Relaxed structures: Ba3InSb2O9

The amount of Cs in Ba3InSb2O9 was varied, by putting it in place of one Ba atom (site 1 of 2) in cells of 45 and 30 atoms. In each cell the atoms and the lattice relaxed.

Ba3InSb2O9 (P-3m1), relaxed in r2SCAN+D3(BJ):
{"group": "P-3m1", "cell": {"a": 5.893, "c": 7.215}, "sites": [["Ba", "1a", 0, 0, 0], ["Ba", "2d", "1/3", "2/3", 0.3353], ["In", "1b", 0, 0, 0.5], ["O", "3e", 0, 0.5, 0], ["O", "6i", 0.1716, 0.3432, 0.6744], ["Sb", "2d", "1/3", "2/3", 0.8308]]}

Ba3InSb2O9 (P-3m1), relaxed in HISS:
{"group": "P-3m1", "cell": {"a": 5.868, "c": 7.18}, "sites": [["Ba", "1a", 0, 0, 0], ["Ba", "2d", "1/3", "2/3", 0.3349], ["In", "1b", 0, 0, 0.5], ["O", "3e", 0, 0.5, 0], ["O", "6i", 0.1723, 0.3445, 0.6749], ["Sb", "2d", "1/3", "2/3", 0.8309]]}

Ba3InSb2O9 (P-3m1), relaxed in HSE06:
{"group": "P-3m1", "cell": {"a": 5.901, "c": 7.224}, "sites": [["Ba", "1a", 0, 0, 0], ["Ba", "2d", "1/3", "2/3", 0.3348], ["In", "1b", 0, 0, 0.5], ["O", "3e", 0, 0.5, 0], ["O", "6i", 0.172, 0.344, 0.675], ["Sb", "2d", "1/3", "2/3", 0.8308]]}

Cs substituting for Ba (site 1 of 2) in Ba3InSb2O9 (P-3m1), 11.1% Cs, relaxed in r2SCAN:
{"group": "R-3", "cell": {"a": 10.219, "c": 21.601}, "sites": [["Ba", "6c", 0, 0, 0.333], ["Ba", "18f", 0.0002, 0.6673, 0.1117], ["Cs", "3a", 0, 0, 0], ["In", "3b", 0, 0, 0.5], ["In", "6c", 0, 0, 0.1659], ["O", "9e", 0, 0.5, 0], ["O", "18f", 0.0006, 0.8207, 0.8877], ["O", "18f", 0.0031, 0.8306, 0.2257], ["O", "18f", 0.0037, 0.1735, 0.4414], ["O", "18f", 0.0097, 0.5054, 0.3333], ["Sb", "18f", 0.0004, 0.6663, 0.9437]]}

Cs substituting for Ba (site 1 of 2) in Ba3InSb2O9 (P-3m1), 11.1% Cs, relaxed in PBEsol:
{"group": "R-3", "cell": {"a": 10.192, "c": 21.544}, "sites": [["Ba", "6c", 0, 0, 0.333], ["Ba", "18f", 0, 0.6666, 0.1119], ["Cs", "3a", 0, 0, 0], ["In", "3b", 0, 0, 0.5], ["In", "6c", 0, 0, 0.1658], ["O", "9e", 0, 0.5, 0], ["O", "18f", 0.0007, 0.8208, 0.887], ["O", "18f", 0.0034, 0.8317, 0.2257], ["O", "18f", 0.0041, 0.1731, 0.4415], ["O", "18f", 0.0103, 0.5058, 0.3334], ["Sb", "18f", 0.0003, 0.6674, 0.277]]}

Cs substituting for Ba (site 1 of 2) in Ba3InSb2O9 (P-3m1), 11.1% Cs, relaxed in r2SCAN+D3(BJ):
{"group": "R-3", "cell": {"a": 10.188, "c": 21.535}, "sites": [["Ba", "6c", 0, 0, 0.333], ["Ba", "18f", 0.0002, 0.6673, 0.1118], ["Cs", "3a", 0, 0, 0], ["In", "3b", 0, 0, 0.5], ["In", "6c", 0, 0, 0.1658], ["O", "9e", 0, 0.5, 0], ["O", "18f", 0.0006, 0.8209, 0.8876], ["O", "18f", 0.0031, 0.8308, 0.2257], ["O", "18f", 0.0037, 0.1734, 0.4414], ["O", "18f", 0.0097, 0.5053, 0.3333], ["Sb", "18f", 0.0003, 0.6674, 0.2771]]}

Cs substituting for Ba (site 1 of 2) in Ba3InSb2O9 (P-3m1), 11.1% Cs, relaxed in HISS:
{"group": "R-3", "cell": {"a": 10.138, "c": 21.424}, "sites": [["Ba", "6c", 0, 0, 0.333], ["Ba", "18f", 0.0001, 0.6673, 0.1118], ["Cs", "3a", 0, 0, 0], ["In", "3b", 0, 0, 0.5], ["In", "6c", 0, 0, 0.1658], ["O", "9e", 0, 0.5, 0], ["O", "18f", 0.0006, 0.8206, 0.8881], ["O", "18f", 0.003, 0.83, 0.2259], ["O", "18f", 0.0035, 0.1739, 0.4412], ["O", "18f", 0.0089, 0.5049, 0.3333], ["Sb", "18f", 0.0003, 0.6673, 0.2772]]}

Cs substituting for Ba (site 1 of 2) in Ba3InSb2O9 (P-3m1), 11.1% Cs, relaxed in HSE06:
{"group": "R-3", "cell": {"a": 10.199, "c": 21.554}, "sites": [["Ba", "6c", 0, 0, 0.333], ["Ba", "18f", 0, 0.333, 0.8883], ["Cs", "3a", 0, 0, 0], ["In", "3b", 0, 0, 0.5], ["In", "6c", 0, 0, 0.1658], ["O", "9e", 0, 0.5, 0], ["O", "18f", 0.0006, 0.8205, 0.8878], ["O", "18f", 0.0031, 0.8304, 0.2259], ["O", "18f", 0.0037, 0.1738, 0.4412], ["O", "18f", 0.0094, 0.5052, 0.3333], ["Sb", "18f", 0.0003, 0.6663, 0.9438]]}

Cs substituting for Ba (site 1 of 2) in Ba3InSb2O9 (P-3m1), 16.7% Cs, relaxed in r2SCAN:
{"group": "P-3m1", "cell": {"a": 5.898, "c": 14.353}, "sites": [["Ba", "1b", 0, 0, 0.5], ["Ba", "2d", "1/3", "2/3", 0.165], ["Ba", "2d", "1/3", "2/3", 0.6699], ["Cs", "1a", 0, 0, 0], ["In", "2c", 0, 0, 0.2469], ["O", "3e", 0, 0.5, 0], ["O", "3f", 0, 0.5, 0.5], ["O", "6i", 0.1717, 0.3435, 0.339], ["O", "6i", 0.1783, 0.3565, 0.832], ["Sb", "2d", "1/3", "2/3", 0.4153], ["Sb", "2d", "1/3", "2/3", 0.9161]]}

Cs substituting for Ba (site 1 of 2) in Ba3InSb2O9 (P-3m1), 16.7% Cs, relaxed in PBEsol:
{"group": "P-3m1", "cell": {"a": 5.883, "c": 14.314}, "sites": [["Ba", "1b", 0, 0, 0.5], ["Ba", "2d", "1/3", "2/3", 0.1654], ["Ba", "2d", "1/3", "2/3", 0.6701], ["Cs", "1a", 0, 0, 0], ["In", "2c", 0, 0, 0.247], ["O", "3e", 0, 0.5, 0], ["O", "3f", 0, 0.5, 0.5], ["O", "6i", 0.1709, 0.3419, 0.3387], ["O", "6i", 0.1781, 0.3563, 0.8313], ["Sb", "2d", "1/3", "2/3", 0.4152], ["Sb", "2d", "1/3", "2/3", 0.9161]]}

Cs substituting for Ba (site 1 of 2) in Ba3InSb2O9 (P-3m1), 16.7% Cs, relaxed in r2SCAN+D3(BJ):
{"group": "P-3m1", "cell": {"a": 5.88, "c": 14.31}, "sites": [["Ba", "1b", 0, 0, 0.5], ["Ba", "2d", "1/3", "2/3", 0.1653], ["Ba", "2d", "1/3", "2/3", 0.6699], ["Cs", "1a", 0, 0, 0], ["In", "2c", 0, 0, 0.2469], ["O", "3e", 0, 0.5, 0], ["O", "3f", 0, 0.5, 0.5], ["O", "6i", 0.1715, 0.3431, 0.3389], ["O", "6i", 0.1781, 0.3563, 0.832], ["Sb", "2d", "1/3", "2/3", 0.4153], ["Sb", "2d", "1/3", "2/3", 0.9162]]}

Cs substituting for Ba (site 1 of 2) in Ba3InSb2O9 (P-3m1), 16.7% Cs, relaxed in HISS:
{"group": "P-3m1", "cell": {"a": 5.849, "c": 14.235}, "sites": [["Ba", "1b", 0, 0, 0.5], ["Ba", "2d", "1/3", "2/3", 0.165], ["Ba", "2d", "1/3", "2/3", 0.6701], ["Cs", "1a", 0, 0, 0], ["In", "2c", 0, 0, 0.2468], ["O", "3e", 0, 0.5, 0], ["O", "3f", 0, 0.5, 0.5], ["O", "6i", 0.1723, 0.3446, 0.3394], ["O", "6i", 0.1783, 0.3567, 0.8328], ["Sb", "2d", "1/3", "2/3", 0.4155], ["Sb", "2d", "1/3", "2/3", 0.9164]]}

Cs substituting for Ba (site 1 of 2) in Ba3InSb2O9 (P-3m1), 16.7% Cs, relaxed in HSE06:
{"group": "P-3m1", "cell": {"a": 5.885, "c": 14.321}, "sites": [["Ba", "1b", 0, 0, 0.5], ["Ba", "2d", "1/3", "2/3", 0.1648], ["Ba", "2d", "1/3", "2/3", 0.6702], ["Cs", "1a", 0, 0, 0], ["In", "2c", 0, 0, 0.2469], ["O", "3e", 0, 0.5, 0], ["O", "3f", 0, 0.5, 0.5], ["O", "6i", 0.172, 0.344, 0.3393], ["O", "6i", 0.1784, 0.3568, 0.8323], ["Sb", "2d", "1/3", "2/3", 0.4154], ["Sb", "2d", "1/3", "2/3", 0.9162]]}
